Relaxed structures from a DFT study of Pd on B's site in BN (P63/mmc)

They can include metastable forms and reference structures, such as a clean host or a free molecule. Learned potentials proposed many of the starting structures, and made any amorphous part.

A periodic cell (B47N48Pd, charge -1, atomic moments summing to 1.7 μB), relaxed in r2SCAN+rVV10:
96
Lattice="3.7508 -6.4965 6.5286 -7.5016 0 6.5286 -5.001 -8.662 0" pbc="T T T"
N -3.661 -7.991 1.175
N -2.503 -5.772 1.517
B -1.264 -5.053 1.55
N -3.757 -3.581 1.473
N -1.257 -3.608 1.532
B -2.511 -2.882 1.47
B -0.008 -2.878 1.534
N -0.002 -1.448 1.484
B -3.761 -5.025 1.605
B -1.276 -0.728 1.566
N -6.365 -8.021 1.815
N -4.988 -5.625 1.888
Pd -4.668 -7.435 2.868
B -3.75 -12.272 4.923
N -5.003 -11.551 4.949
N -2.502 -11.549 4.912
B -7.504 -10.104 4.919
B -2.503 -10.108 4.937
N -8.753 -9.383 4.871
N -1.255 -9.38 4.892
B -8.76 -7.938 4.883
B -1.25 -7.937 4.914
N -0.001 -7.215 4.881
B -7.51 -5.77 4.929
B 0.001 -5.772 4.903
N -1.25 -5.051 4.929
N 1.25 -5.051 4.892
B -6.255 -3.603 4.892
B -3.753 -3.608 4.919
B -1.252 -3.608 4.93
N -5.001 -2.886 4.875
N -2.502 -2.886 4.914
B -5.004 -1.441 4.85
B -5.005 -10.111 4.987
N -6.255 -9.385 4.995
N -3.754 -9.391 5.003
B -6.274 -7.942 5.013
B -3.749 -7.942 4.999
N -7.513 -7.213 4.951
N -2.496 -7.211 4.984
B -5.011 -5.755 5.016
B -2.5 -5.769 4.97
N -6.261 -5.044 4.962
N -3.753 -5.048 4.993
N -5.018 -7.209 5.105
B -11.235 -9.386 7.905
B -9.992 -7.231 7.925
N -9.987 -10.129 8.022
N -8.727 -7.945 8.042
N 1.224 -7.95 7.987
N -2.519 -10.079 8.126
B -8.749 -9.387 8.068
B -1.262 -9.372 8.068
N -1.268 -7.929 8.072
B -7.497 -7.216 8.121
B -2.511 -7.212 8.128
B -0.014 -7.212 8.057
N -7.506 -5.773 8.12
N -2.518 -5.77 8.145
N -0.032 -5.77 8.113
B -1.265 -5.051 8.148
B -6.264 -5.046 8.141
N -6.257 -3.608 8.107
B -5 -2.895 8.104
N -6.257 -12.269 8.186
B -4.996 -11.552 8.227
B -7.502 -11.55 8.165
N -7.5 -10.108 8.15
N -5.006 -10.102 8.195
B -6.252 -9.384 8.174
B -3.759 -9.372 8.156
N -6.249 -7.939 8.17
N -3.763 -7.928 8.153
B -5.008 -7.21 8.174
N -5.014 -5.769 8.171
B -3.762 -5.052 8.165
N -3.751 -3.613 8.155
B -3.76 -13.727 8.258
N -3.758 -12.268 8.307
B -2.495 -11.532 8.284
B -7.506 -14.434 11.393
N -8.754 -13.713 11.367
N -6.253 -13.71 11.376
B -8.754 -12.275 11.413
B -6.257 -12.269 11.397
N -7.506 -11.546 11.395
N -5.006 -11.545 11.412
B -7.506 -10.104 11.402
B -5.006 -10.102 11.394
N -6.255 -9.38 11.384
N -3.754 -9.382 11.386
B -6.251 -7.936 11.394
B -3.752 -7.937 11.376
N -5.001 -7.215 11.381
N -2.502 -7.218 11.358
B -4.999 -5.771 11.403

A periodic cell (B47N48Pd, charge +1), relaxed in r2SCAN+rVV10:
96
Lattice="3.7508 -6.4965 6.5286 -7.5016 0 6.5286 -5.001 -8.662 0" pbc="T T T"
B -1.259 -0.752 1.381
B -2.501 -2.897 1.522
N -3.755 -3.603 1.597
N -1.251 -3.609 1.589
B 0.001 -2.893 1.592
N -0.003 -1.444 1.569
B -3.736 -9.421 1.679
B -1.245 -5.048 1.681
B -2.475 -7.209 1.817
N -2.494 -5.771 1.801
B -3.731 -5.04 1.777
N -5.021 -5.629 1.925
N -3.63 -8.034 1.989
Pd -5.293 -7.38 2.754
N 1.251 -5.052 4.832
B -3.746 -12.274 4.867
N -2.498 -11.551 4.885
N -4.998 -11.547 4.892
B -7.506 -10.106 4.884
B -2.491 -10.112 4.932
N -8.748 -9.381 4.859
N -6.243 -9.377 4.93
N -1.248 -9.384 4.902
B -8.759 -7.942 4.88
B -1.24 -7.942 4.916
N -7.494 -7.214 4.937
N 0.002 -7.218 4.851
B 0.002 -5.774 4.854
N -1.248 -5.049 4.892
B -6.253 -3.599 4.925
B -3.749 -3.598 4.928
B -1.248 -3.607 4.887
N -5 -2.885 4.901
N -2.497 -2.881 4.886
B -5.005 -1.442 4.861
B -4.988 -10.114 4.952
N -3.744 -9.384 4.999
B -6.265 -7.947 5.05
B -3.715 -7.949 5.05
N -4.986 -7.208 5.033
N -2.49 -7.215 4.996
B -7.505 -5.76 4.959
B -2.492 -5.769 4.968
N -6.249 -5.047 4.998
N -3.743 -5.043 5.001
B -4.992 -5.739 5.053
N -2.577 -14.48 7.772
B -3.784 -13.708 7.91
N 1.239 -7.955 7.922
N -0.02 -5.774 7.933
B -0.007 -7.219 7.959
B -1.263 -5.048 8.046
N -6.248 -12.269 8.091
N -3.753 -12.273 8.101
B -7.497 -11.547 8.121
B -5.006 -11.544 8.114
N -9.982 -10.117 8.115
N -7.492 -10.105 8.139
N -4.998 -10.103 8.14
N -2.506 -10.079 8.104
B -6.246 -9.381 8.15
B -3.758 -9.367 8.119
B -1.25 -9.371 8.098
N -6.249 -7.938 8.145
N -3.753 -7.928 8.123
N -1.252 -7.932 8.055
B -2.501 -7.21 8.098
N -5.003 -5.769 8.148
N -2.506 -5.769 8.105
B -3.752 -5.048 8.134
N -3.744 -3.607 8.124
B -4.994 -2.897 8.125
B -2.527 -11.514 8.189
B -8.738 -9.386 8.157
N -8.739 -7.944 8.195
B -7.494 -7.211 8.18
B -5.001 -7.209 8.152
N -7.501 -5.77 8.188
B -6.251 -5.047 8.166
N -6.25 -3.606 8.151
N -8.75 -13.716 11.344
N -5 -7.219 11.34
B -7.505 -14.437 11.364
N -6.248 -13.716 11.389
B -8.75 -12.276 11.385
B -6.254 -12.272 11.402
N -7.5 -11.551 11.395
N -5 -11.549 11.429
B -7.5 -10.109 11.398
B -5.002 -10.103 11.4
N -6.251 -9.385 11.374
N -3.751 -9.383 11.4
B -6.249 -7.942 11.358
B -3.752 -7.939 11.363
N -2.5 -7.218 11.368
B -4.998 -5.775 11.351

A periodic cell (B47N48Pd, charge +3), relaxed in r2SCAN+rVV10:
96
Lattice="3.7508 -6.4965 6.5286 -7.5016 0 6.5286 -5.001 -8.662 0" pbc="T T T"
B -3.733 -9.431 1.512
N -3.64 -7.999 1.472
N -3.757 -3.586 1.492
B -2.497 -2.886 1.515
N -2.519 -1.447 1.527
N -2.491 -5.768 1.569
B -3.717 -5.018 1.579
B -1.242 -5.041 1.579
N -1.25 -3.603 1.569
B 0.002 -2.895 1.591
N 0.002 -1.446 1.614
B -1.265 -0.765 1.644
N -4.998 -5.622 1.76
N -6.378 -8.016 1.863
Pd -4.848 -7.277 2.753
N -0.001 -7.213 4.848
B -3.749 -12.269 4.902
N -5.001 -11.546 4.928
N -2.5 -11.545 4.892
B -7.51 -10.107 4.929
B -2.493 -10.108 4.896
N -8.752 -9.379 4.894
N -1.252 -9.379 4.855
B -8.762 -7.938 4.92
B -1.243 -7.939 4.87
N -2.504 -7.212 4.927
B -2.495 -5.761 4.942
B 0.001 -5.77 4.877
N -1.252 -5.048 4.901
N 1.25 -5.048 4.888
B -6.256 -3.594 4.914
B -3.752 -3.596 4.917
B -1.254 -3.604 4.913
N -5.002 -2.883 4.886
N -2.502 -2.883 4.907
B -5.004 -1.439 4.868
B -5.007 -10.111 4.971
N -6.255 -9.382 4.995
N -3.753 -9.38 4.957
B -6.29 -7.953 5.049
B -3.723 -7.953 5.039
N -7.509 -7.212 4.991
N -5.01 -7.21 5.01
B -7.513 -5.766 4.969
B -5.008 -5.73 5.041
N -6.259 -5.043 4.984
N -3.752 -5.046 4.968
N -9.984 -10.121 8.017
B -8.742 -9.389 8.045
N -8.725 -7.942 8.014
B -9.949 -7.2 8.014
B -7.509 -11.548 8.133
N -7.498 -10.103 8.114
N -2.512 -10.082 8.092
B -6.252 -9.375 8.135
B -3.764 -9.37 8.121
B -1.26 -9.37 8.058
N -6.246 -7.935 8.123
N -3.757 -7.93 8.111
N -1.262 -7.93 8.063
B -7.483 -7.209 8.093
B -5.002 -7.208 8.148
B -2.51 -7.206 8.106
B -0.013 -7.216 8.084
N -7.501 -5.768 8.122
N -5.004 -5.768 8.149
N -2.508 -5.769 8.122
N -0.021 -5.774 8.129
B -6.25 -5.047 8.143
B -3.754 -5.05 8.142
B -1.268 -5.044 8.134
N -6.251 -3.607 8.124
N -3.752 -3.61 8.126
B -4.998 -2.899 8.09
N -6.26 -12.265 8.158
B -5.017 -11.54 8.19
B -2.54 -11.515 8.213
N -5.006 -10.1 8.152
B -3.795 -13.696 8.254
N -3.766 -12.261 8.269
B -7.502 -14.435 11.406
N -8.752 -13.711 11.425
N -6.253 -13.711 11.419
B -8.751 -12.266 11.414
B -6.255 -12.269 11.413
N -7.502 -11.545 11.397
N -5.004 -11.544 11.435
B -7.5 -10.103 11.38
B -5.004 -10.098 11.404
N -6.252 -9.379 11.375
N -3.753 -9.377 11.404
B -6.251 -7.936 11.374
B -3.752 -7.934 11.384
N -5.002 -7.213 11.385
N -2.501 -7.215 11.386
B -5.004 -5.772 11.409

A periodic cell (B47N48Pd, charge +3, atomic moments summing to 1.4 μB), relaxed in r2SCAN+rVV10:
96
Lattice="3.7508 -6.4965 6.5286 -7.5016 0 6.5286 -5.001 -8.662 0" pbc="T T T"
B -1.262 -0.766 1.404
B -2.5 -2.898 1.507
N -3.754 -3.602 1.577
N -1.25 -3.61 1.574
B 0.002 -2.896 1.584
N -0.002 -1.445 1.571
B -3.735 -9.431 1.674
B -1.24 -5.049 1.668
B -2.464 -7.205 1.8
N -2.494 -5.769 1.784
B -3.726 -5.031 1.755
N -5.019 -5.626 1.899
N -3.628 -8.029 1.959
Pd -5.231 -7.34 2.753
N 1.251 -5.052 4.846
B -3.749 -12.272 4.876
N -2.498 -11.552 4.895
N -4.998 -11.546 4.897
B -7.508 -10.107 4.896
B -2.491 -10.111 4.931
N -8.749 -9.381 4.873
N -6.244 -9.378 4.941
N -1.248 -9.385 4.9
B -8.759 -7.944 4.89
B -1.239 -7.944 4.913
N -7.496 -7.215 4.943
N 0.003 -7.218 4.854
B 0 -5.775 4.859
N -1.248 -5.049 4.893
B -6.253 -3.598 4.919
B -3.749 -3.597 4.929
B -1.249 -3.607 4.893
N -5.001 -2.884 4.9
N -2.497 -2.882 4.894
B -5.003 -1.443 4.869
B -4.99 -10.114 4.955
N -3.743 -9.384 4.991
B -6.273 -7.952 5.046
B -3.711 -7.953 5.036
N -4.989 -7.209 4.986
N -2.489 -7.215 4.985
B -7.507 -5.761 4.952
B -2.491 -5.767 4.963
B -4.994 -5.731 5.036
N -6.251 -5.046 4.984
N -3.744 -5.043 4.99
N -2.593 -14.487 7.861
B -3.798 -13.701 7.934
N 1.236 -7.958 7.917
N -0.024 -5.775 7.928
N -1.253 -7.934 8.036
B -0.009 -7.22 7.951
B -1.265 -5.045 8.039
N -6.251 -12.267 8.089
N -3.758 -12.27 8.1
B -7.499 -11.549 8.125
B -5.011 -11.541 8.111
N -9.982 -10.118 8.127
N -7.493 -10.105 8.149
N -5 -10.1 8.139
N -2.506 -10.08 8.097
B -3.761 -9.367 8.114
B -1.249 -9.372 8.084
N -3.753 -7.929 8.109
B -2.503 -7.21 8.083
N -5.001 -5.769 8.148
N -2.505 -5.771 8.09
B -3.751 -5.049 8.13
N -6.25 -3.607 8.15
N -3.745 -3.609 8.129
B -4.991 -2.901 8.132
B -2.537 -11.511 8.179
B -8.736 -9.387 8.165
B -6.247 -9.378 8.155
N -8.737 -7.944 8.198
N -6.247 -7.936 8.152
B -7.491 -7.213 8.183
B -5 -7.209 8.152
N -7.499 -5.772 8.186
B -6.248 -5.05 8.165
B -7.503 -14.439 11.388
N -8.751 -13.717 11.389
N -6.25 -13.716 11.402
B -8.751 -12.276 11.403
B -6.252 -12.273 11.405
N -7.501 -11.552 11.399
N -5 -11.55 11.425
B -7.502 -10.108 11.394
B -5.001 -10.105 11.395
N -6.252 -9.386 11.37
N -3.752 -9.383 11.399
B -6.25 -7.941 11.36
B -3.753 -7.94 11.371
N -5.001 -7.219 11.354
N -2.501 -7.219 11.384
B -5 -5.777 11.371

A periodic cell (B47N48Pd, charge -3), relaxed in r2SCAN+rVV10:
96
Lattice="3.7508 -6.4965 6.5286 -7.5016 0 6.5286 -5.001 -8.662 0" pbc="T T T"
N -3.657 -7.997 1.404
B -3.726 -9.367 1.495
B -2.505 -7.25 1.504
N -2.495 -5.773 1.532
B -3.786 -5.047 1.507
N 0 -1.453 1.514
B -1.273 -0.696 1.494
B -1.269 -5.059 1.59
N -3.748 -3.583 1.566
N -1.25 -3.611 1.593
B -2.507 -2.884 1.579
B -0.004 -2.871 1.582
N -2.524 -1.459 1.558
Pd -5 -7.218 3.07
B -6.232 -7.929 4.833
B -3.768 -7.93 4.836
B -5 -5.794 4.834
B -3.748 -12.275 4.924
N -4.999 -11.557 4.917
N -2.502 -11.553 4.915
B -7.493 -10.103 4.897
B -5.001 -10.11 4.912
B -2.509 -10.108 4.908
N -8.753 -9.384 4.889
N -6.252 -9.399 4.915
N -3.75 -9.4 4.915
N -1.25 -9.384 4.897
B -8.749 -7.932 4.902
B -1.254 -7.935 4.901
N -7.517 -7.21 4.909
N -2.483 -7.21 4.913
N 0.005 -7.216 4.907
B -7.508 -5.772 4.904
B -2.495 -5.772 4.909
B 0.007 -5.773 4.917
N -1.24 -5.05 4.919
N 1.255 -5.055 4.914
N -6.266 -5.043 4.908
N -3.735 -5.043 4.914
B -6.254 -3.616 4.891
B -3.747 -3.616 4.895
B -1.248 -3.609 4.911
N -5.001 -2.886 4.885
N -2.497 -2.888 4.908
B -5 -1.444 4.893
N -4.999 -7.216 5.179
N -2.596 -14.483 7.943
B -3.749 -13.741 8.037
N -1.258 -12.169 7.961
B -2.475 -11.536 8.044
N -3.763 -12.263 8.069
B -4.986 -11.557 8.136
N -9.975 -10.138 8.105
N -2.525 -10.068 8.112
B -8.743 -9.389 8.13
B -1.257 -9.381 8.122
N -8.711 -7.949 8.111
B -0.009 -7.217 8.117
N -0.043 -5.776 8.101
B -4.994 -2.896 8.149
N -6.257 -12.27 8.162
B -7.498 -11.553 8.174
N -7.489 -10.112 8.173
N -5.005 -10.102 8.17
B -6.245 -9.383 8.176
B -3.758 -9.368 8.157
N -6.24 -7.939 8.191
N -3.76 -7.925 8.196
N -1.266 -7.934 8.155
B -7.491 -7.22 8.152
B -5.002 -7.21 8.189
B -2.506 -7.215 8.177
N -7.5 -5.774 8.157
N -5.008 -5.769 8.194
N -2.515 -5.774 8.184
B -3.757 -5.057 8.186
B -1.263 -5.053 8.153
B -6.26 -5.048 8.168
N -6.249 -3.613 8.15
N -3.745 -3.621 8.176
N -8.751 -13.716 11.443
N -6.255 -13.713 11.438
B -6.259 -12.272 11.447
N -7.506 -11.548 11.44
N -5.011 -11.544 11.436
B -7.508 -10.107 11.435
B -5.005 -10.104 11.43
N -6.255 -9.381 11.425
N -3.755 -9.382 11.423
B -6.249 -7.937 11.439
B -3.75 -7.939 11.443
N -5 -7.22 11.439
N -2.501 -7.219 11.433
B -7.506 -14.434 11.482
B -8.756 -12.277 11.484
B -4.994 -5.773 11.485

A periodic cell (B47N48Pd, charge -2, atomic moments summing to 0.9 μB), relaxed in r2SCAN+rVV10:
96
Lattice="3.7508 -6.4965 6.5286 -7.5016 0 6.5286 -5.001 -8.662 0" pbc="T T T"
N -3.669 -8.018 1.199
N -2.504 -5.776 1.378
B -3.79 -5.042 1.362
B -3.732 -9.372 1.507
B -1.275 -5.06 1.516
B -2.51 -2.88 1.5
N -2.517 -1.449 1.546
N -1.258 -3.61 1.554
B -0.011 -2.875 1.618
N -0.003 -1.447 1.644
B -1.267 -0.711 1.73
N -6.377 -8.013 2.031
Pd -4.673 -7.113 2.926
B -3.765 -7.949 4.846
B -3.748 -12.276 4.932
N -2.501 -11.556 4.899
B -7.501 -10.107 4.942
B -2.507 -10.114 4.901
N -8.752 -9.384 4.914
N -3.751 -9.406 4.941
N -1.254 -9.383 4.871
B -8.756 -7.938 4.919
B -1.254 -7.936 4.894
N -2.491 -7.214 4.924
N 0.003 -7.218 4.903
B -7.51 -5.768 4.913
B -5.013 -5.78 4.864
B -2.497 -5.775 4.931
B 0.004 -5.776 4.928
N -1.246 -5.053 4.941
N 1.253 -5.057 4.925
N -6.268 -5.043 4.904
N -3.744 -5.047 4.927
B -6.257 -3.609 4.879
B -3.749 -3.614 4.904
B -1.248 -3.611 4.942
N -5.002 -2.889 4.877
N -2.498 -2.888 4.93
B -5.002 -1.446 4.886
N -5 -11.557 4.955
B -4.997 -10.113 4.964
N -6.253 -9.391 5
B -6.268 -7.947 5.003
N -7.511 -7.213 4.968
N -5.015 -7.221 5.096
N -1.276 -12.173 7.872
B -10.01 -7.258 7.899
N -0.003 -10.078 7.956
B -1.26 -9.375 8.031
B -2.486 -11.533 8.063
N -2.524 -10.07 8.073
B -3.759 -9.369 8.14
N -8.729 -7.949 8.104
N -1.263 -7.929 8.078
B -7.503 -7.22 8.148
B -2.509 -7.215 8.122
B -0.007 -7.214 8.099
N -7.51 -5.775 8.128
N -2.516 -5.774 8.141
N -0.031 -5.773 8.135
N -6.255 -12.27 8.197
N -3.755 -12.267 8.229
B -7.501 -11.554 8.203
B -4.989 -11.555 8.204
N -9.986 -10.132 8.175
N -7.496 -10.113 8.205
N -5.006 -10.103 8.183
B -8.75 -9.39 8.162
B -6.25 -9.386 8.194
N -6.25 -7.94 8.191
N -3.764 -7.926 8.155
B -5.009 -7.211 8.175
N -5.014 -5.771 8.179
B -3.76 -5.055 8.174
B -1.263 -5.052 8.152
B -6.267 -5.049 8.16
N -6.257 -3.611 8.166
N -3.75 -3.618 8.195
B -5 -2.895 8.193
B -3.754 -13.729 8.303
N -8.752 -13.717 11.403
N -6.252 -13.714 11.411
B -8.754 -12.279 11.444
B -6.259 -12.272 11.413
N -7.505 -11.548 11.395
N -5.01 -11.545 11.408
B -7.509 -10.106 11.399
B -5.006 -10.103 11.402
N -6.256 -9.381 11.396
N -3.756 -9.381 11.405
B -6.25 -7.938 11.424
B -3.749 -7.938 11.419
N -4.999 -7.218 11.428
N -2.499 -7.222 11.406
B -4.994 -5.773 11.446
B -7.505 -14.436 11.455

A periodic cell (B47N48Pd, atomic moments summing to 0.8 μB), relaxed in r2SCAN+rVV10:
96
Lattice="3.7508 -6.4965 6.5286 -7.5016 0 6.5286 -5.001 -8.662 0" pbc="T T T"
B -1.246 -0.745 1.38
B -2.5 -2.893 1.517
N 0.005 -1.458 1.548
N -3.751 -3.591 1.584
N -1.252 -3.617 1.585
B 0 -2.897 1.576
B -3.721 -9.422 1.67
B -1.266 -5.06 1.684
B -2.498 -7.234 1.818
N -2.514 -5.78 1.809
B -3.763 -5.035 1.787
N -3.635 -8.059 1.987
N -5.039 -5.607 1.956
Pd -5.372 -7.43 2.848
N 0.003 -7.217 4.846
N 1.252 -5.051 4.83
B -3.745 -12.272 4.869
N -4.997 -11.547 4.898
N -2.496 -11.549 4.881
B -7.503 -10.105 4.908
B -2.493 -10.109 4.93
N -8.748 -9.381 4.877
N -1.247 -9.383 4.893
B -8.756 -7.94 4.903
B -1.242 -7.94 4.904
B 0.003 -5.773 4.85
N -1.247 -5.048 4.888
B -6.252 -3.602 4.925
B -3.748 -3.601 4.923
B -1.247 -3.607 4.889
N -4.999 -2.885 4.898
N -2.497 -2.882 4.893
B -5.003 -1.442 4.867
B -4.99 -10.112 4.968
N -6.245 -9.382 4.977
N -3.744 -9.385 5.008
B -3.719 -7.947 5.042
N -7.496 -7.214 4.97
N -2.489 -7.214 4.985
B -7.503 -5.762 4.973
B -2.493 -5.769 4.954
B -4.992 -5.744 5.048
N -6.25 -5.046 5.014
N -3.743 -5.043 4.994
B -6.259 -7.946 5.066
N -4.983 -7.207 5.072
N -2.566 -14.477 7.787
B -3.765 -13.699 7.911
N 1.246 -7.952 7.92
N -0.012 -5.766 7.932
N -1.247 -7.922 8.046
B 0.004 -7.212 7.959
B -1.253 -5.043 8.042
N -6.245 -12.264 8.082
N -3.751 -12.258 8.079
B -7.494 -11.549 8.112
B -4.996 -11.54 8.096
N -9.974 -10.136 8.08
N -7.49 -10.108 8.129
N -5 -10.095 8.125
N -2.512 -10.058 8.071
B -8.74 -9.39 8.136
B -6.247 -9.379 8.142
B -3.757 -9.358 8.1
B -1.248 -9.364 8.081
N -6.247 -7.936 8.146
N -3.752 -7.92 8.119
B -2.497 -7.206 8.092
N -2.498 -5.767 8.102
B -3.747 -5.053 8.131
N -6.248 -3.616 8.136
N -3.739 -3.616 8.115
B -4.99 -2.905 8.103
B -2.511 -11.496 8.188
N -8.738 -7.947 8.181
B -7.5 -7.216 8.176
B -5.001 -7.206 8.152
N -7.508 -5.775 8.19
N -5.003 -5.768 8.15
B -6.257 -5.053 8.162
N -8.749 -13.714 11.344
N -4.999 -7.218 11.34
B -7.503 -14.435 11.374
N -6.248 -13.715 11.399
B -8.749 -12.275 11.387
B -6.252 -12.271 11.409
N -7.499 -11.55 11.392
N -4.999 -11.548 11.435
B -7.5 -10.107 11.394
B -5.001 -10.103 11.401
N -6.25 -9.384 11.37
N -3.75 -9.382 11.399
B -6.248 -7.94 11.357
B -3.75 -7.938 11.365
N -2.498 -7.217 11.37
B -4.997 -5.773 11.355

A periodic cell (B47N48Pd, charge +2, atomic moments summing to 0.7 μB), relaxed in r2SCAN+rVV10:
96
Lattice="3.7508 -6.4965 6.5286 -7.5016 0 6.5286 -5.001 -8.662 0" pbc="T T T"
B -1.268 -0.766 1.395
B -2.503 -2.9 1.521
N -3.758 -3.604 1.597
N -1.252 -3.609 1.587
B 0 -2.895 1.587
N -0.005 -1.443 1.565
B -3.734 -9.427 1.666
B -1.249 -5.048 1.68
B -2.473 -7.205 1.798
N -2.497 -5.771 1.792
B -3.73 -5.038 1.775
N -5.023 -5.625 1.936
N -3.632 -8.031 1.953
Pd -5.257 -7.363 2.764
N 1.249 -5.053 4.849
B -3.748 -12.275 4.878
N -2.499 -11.552 4.9
N -4.999 -11.546 4.895
B -7.508 -10.107 4.882
B -4.99 -10.113 4.95
B -2.492 -10.112 4.936
N -8.749 -9.381 4.859
N -6.244 -9.377 4.928
N -1.249 -9.385 4.906
B -8.76 -7.942 4.882
B -1.24 -7.943 4.916
N -7.495 -7.215 4.935
N 0.001 -7.218 4.856
B 0.001 -5.775 4.861
N -1.249 -5.049 4.895
B -6.254 -3.598 4.929
B -3.749 -3.598 4.928
B -1.25 -3.607 4.888
N -5.001 -2.884 4.902
N -2.498 -2.881 4.884
B -5.004 -1.442 4.865
N -3.745 -9.384 4.994
B -3.711 -7.952 5.042
B -6.27 -7.949 5.044
N -4.987 -7.208 5.009
N -2.49 -7.214 4.991
B -7.506 -5.761 4.959
B -2.493 -5.768 4.967
B -4.993 -5.733 5.047
N -6.251 -5.046 5
N -3.744 -5.043 4.999
N -2.592 -14.486 7.836
B -3.798 -13.702 7.928
N 1.231 -7.959 7.924
N -0.026 -5.775 7.932
B -0.012 -7.221 7.959
B -1.268 -5.045 8.044
N -6.254 -12.266 8.085
N -3.759 -12.269 8.101
B -7.504 -11.546 8.118
B -5.012 -11.54 8.108
N -9.984 -10.118 8.109
N -7.495 -10.102 8.136
N -5.004 -10.1 8.134
N -2.51 -10.08 8.109
B -6.25 -9.375 8.147
B -3.762 -9.367 8.119
B -1.255 -9.374 8.1
N -6.25 -7.934 8.145
N -3.755 -7.928 8.122
N -1.257 -7.934 8.052
B -2.505 -7.208 8.098
N -2.506 -5.769 8.105
B -3.752 -5.048 8.138
N -6.253 -3.606 8.149
N -3.748 -3.608 8.125
B -4.997 -2.898 8.123
B -2.534 -11.512 8.196
B -8.742 -9.386 8.152
N -8.74 -7.942 8.191
B -7.494 -7.209 8.182
B -5.002 -7.208 8.158
N -7.503 -5.768 8.192
N -5.004 -5.767 8.158
B -6.251 -5.046 8.171
B -7.502 -14.439 11.39
N -8.752 -13.718 11.394
N -6.249 -13.716 11.401
B -8.751 -12.274 11.412
B -6.255 -12.273 11.413
N -7.501 -11.553 11.41
N -5.001 -11.55 11.433
B -7.5 -10.11 11.404
B -5.004 -10.103 11.406
N -6.253 -9.386 11.38
N -3.753 -9.384 11.408
B -6.252 -7.943 11.366
B -3.754 -7.941 11.375
N -5.002 -7.22 11.358
N -2.502 -7.219 11.383
B -5.003 -5.777 11.375

A periodic cell (B47N48Pd, charge +1), relaxed in r2SCAN+rVV10:
96
Lattice="3.7508 -6.4965 6.5286 -7.5016 0 6.5286 -5.001 -8.662 0" pbc="T T T"
N -3.643 -7.995 1.472
N -2.494 -5.765 1.544
B -3.727 -5.016 1.47
B -2.493 -2.881 1.527
B -3.746 -9.418 1.561
B -1.24 -5.046 1.587
N -1.249 -3.606 1.593
B 0.003 -2.893 1.634
N -2.514 -1.444 1.574
N 0 -1.45 1.683
B -1.259 -0.752 1.72
N -6.386 -8.014 1.951
Pd -4.825 -7.115 2.719
B -3.75 -12.27 4.888
N -5.003 -11.547 4.922
N -2.501 -11.546 4.872
B -7.51 -10.106 4.938
B -2.497 -10.109 4.897
N -8.753 -9.38 4.903
N -1.253 -9.38 4.859
B -8.762 -7.938 4.928
B -1.243 -7.941 4.879
N -2.505 -7.216 4.937
N -0.001 -7.215 4.856
B -2.494 -5.767 4.94
B 0.003 -5.772 4.877
N -1.252 -5.051 4.899
N 1.249 -5.049 4.873
B -6.256 -3.596 4.911
B -3.753 -3.599 4.908
B -1.252 -3.606 4.91
N -5.002 -2.885 4.884
N -2.502 -2.886 4.904
B -5.004 -1.438 4.871
B -5.007 -10.111 4.978
N -6.257 -9.385 5.013
N -3.753 -9.383 4.972
B -3.734 -7.954 5.045
N -7.509 -7.214 5.007
B -7.513 -5.769 4.973
N -3.754 -5.052 4.952
N -6.257 -5.046 4.984
B -6.283 -7.953 5.068
N -5.012 -7.219 5.059
B -5.01 -5.745 5.054
N -1.252 -12.149 8.017
N -2.513 -10.084 8.044
N 0.002 -10.078 7.978
B -1.257 -9.37 8.027
N -8.726 -7.946 8.029
B -9.954 -7.208 8.012
B -7.506 -11.548 8.145
B -2.534 -11.523 8.102
N -9.991 -10.117 8.053
N -7.499 -10.107 8.128
B -8.742 -9.391 8.068
B -6.252 -9.383 8.146
B -3.765 -9.37 8.115
N -6.249 -7.94 8.143
N -3.758 -7.931 8.129
N -1.261 -7.933 8.073
B -7.488 -7.212 8.108
B -2.508 -7.211 8.118
B -0.012 -7.217 8.109
N -7.5 -5.771 8.139
N -2.509 -5.772 8.13
N -0.022 -5.777 8.148
B -3.754 -5.049 8.149
B -1.265 -5.045 8.143
N -6.252 -3.612 8.148
N -3.753 -3.609 8.134
B -5.001 -2.896 8.114
N -6.258 -12.267 8.167
N -3.761 -12.263 8.236
B -5.013 -11.543 8.186
N -5.005 -10.103 8.153
B -5.005 -7.212 8.158
N -5.002 -5.771 8.152
B -6.25 -5.052 8.155
B -3.79 -13.702 8.273
B -7.506 -14.432 11.386
N -8.753 -13.711 11.365
N -6.253 -13.711 11.411
B -8.752 -12.271 11.382
B -6.255 -12.268 11.403
N -7.502 -11.545 11.38
N -5.003 -11.545 11.433
B -7.5 -10.103 11.374
B -5.002 -10.1 11.401
N -6.252 -9.38 11.374
N -3.751 -9.379 11.403
B -6.249 -7.937 11.377
B -3.752 -7.934 11.383
N -5.001 -7.213 11.38
N -2.5 -7.215 11.382
B -4.999 -5.77 11.385
